Relaxed structures: MgFeO2

A uniaxial stress strained MgFeO2 along [1-100]. Positive strain is tensile. Indices refer to the conventional cell of the ordered crystal (R-3m). On the cubic axes of the simpler crystal in which Mg and Fe aren't told apart, [1-100] is of the type <211>. The atoms and the rest of the lattice relaxed, so that the only stress is the imposed one.

MgFeO2 (R-3m), +1% uniaxial strain along [1-100], spin-polarized, relaxed in PBE (GPAW):
{"group": "C2/m", "cell": {"a": 5.228, "b": 2.98, "c": 5.34, "beta": 109.06}, "sites": [["Fe", "2a", 0, 0, 0], ["Mg", "2d", 0, 0.5, 0.5], ["O", "4i", 0.2455, 0, 0.7363]]}

MgFeO2 (R-3m), +2% uniaxial strain along [1-100], spin-polarized, relaxed in PBE (GPAW):
{"group": "C2/m", "cell": {"a": 5.28, "b": 2.973, "c": 5.329, "beta": 109.18}, "sites": [["Fe", "2a", 0, 0, 0], ["Mg", "2d", 0, 0.5, 0.5], ["O", "4i", 0.2447, 0, 0.7367]]}

MgFeO2 (R-3m), +3% uniaxial strain along [1-100], spin-polarized, relaxed in PBE (GPAW):
{"group": "C2/m", "cell": {"a": 5.332, "b": 2.967, "c": 5.32, "beta": 109.37}, "sites": [["Fe", "2a", 0, 0, 0], ["Mg", "2d", 0, 0.5, 0.5], ["O", "4i", 0.2441, 0, 0.737]]}

MgFeO2 (R-3m), +3% uniaxial strain along [1-100], other dimensions held, spin-polarized, relaxed in PBE (GPAW):
{"group": "C2/m", "cell": {"a": 5.332, "b": 2.989, "c": 5.363, "beta": 109.35}, "sites": [["Fe", "2a", 0, 0, 0], ["Mg", "2d", 0, 0.5, 0.5], ["O", "4i", 0.2449, 0, 0.7371]]}
